Crystal record: Li2HPS4 (P1)

This crystal was derived from Cu2HPS4 (P1) by replacing Cu by Li.

VASP relaxed the cell in PBEsol, with PBE PAW potentials (H, Li_sv, P, S), a 520 eV cutoff, Gaussian smearing of 0.02 eV. That geometry also served for the hybrid HSE06 (Quantum ESPRESSO). A copy was also relaxed with the machine-learned potential PET-OMAD-S.

Computing times, on virtual CPUs of a shared Intel Xeon server
Method | k-points | One run
PBEsol (VASP) | 6×6×5 | not given
HSE06 (Quantum ESPRESSO) | 3×3×3 | 4.1 min on 12 CPUs
DD-r2SCANH (VASP) | 3×3×3 | not given
PET-OMAD-S | n/a | under 1 s on 1 CPU
One run is the wall time to compute the 8-atom cell from scratch, at fixed geometry with those k-points, plus any analysis of its bands, orbitals and charges, which differs between methods. One run of DD-r2SCANH (VASP) leaves out the run for its permittivity.

The HSE06 k-mesh misses a band edge, which was reached by a step of 0.29 eV along the PBEsol bands. The formation energy's elemental references include orthorhombic P and the S8 molecule.

The crystal is triclinic (P1). Its primitive cell in extended XYZ format, in Å:
8
Lattice="5.3144 -0.051 0.0092 -0.1436 5.478 -0.0145 -2.5519 -2.6778 4.9696" pbc="T T T"
H 0.612 0.217 4.023
P 2.726 -0.12 2.33
S -1.394 -1.008 3.675
S 1.504 4.098 1.174
S 1.456 1.18 3.507
S 3.686 1.219 1.165
Li 0.057 0.002 0.068
Li -0.191 2.805 2.411

Li has 4 S at 2.37 to 2.56 Å; P has 4 S at 2.01 to 2.17 Å.

At 0 K, PBEsol finds almost no stiffness against one strain.

Property | Method and value
Band gap (eV) | PBEsol gives 2.58, HSE06 gives 3.72
Formation energy (eV/atom) | PBEsol gives −0.683, PET-OMAD-S gives −0.685
Volume per atom (Å³) | PBEsol gives 18.07, PET-OMAD-S gives 18.08
Mean static permittivity | PBEsol gives 8.4
Bulk modulus (GPa) | PET-OMAD-S gives 22
Harmonic-mean hole mass (m_e) | PBEsol gives 1.51

In PBEsol the gap is indirect; the valence edge is mainly S p; the conduction edge is mainly S p and P s.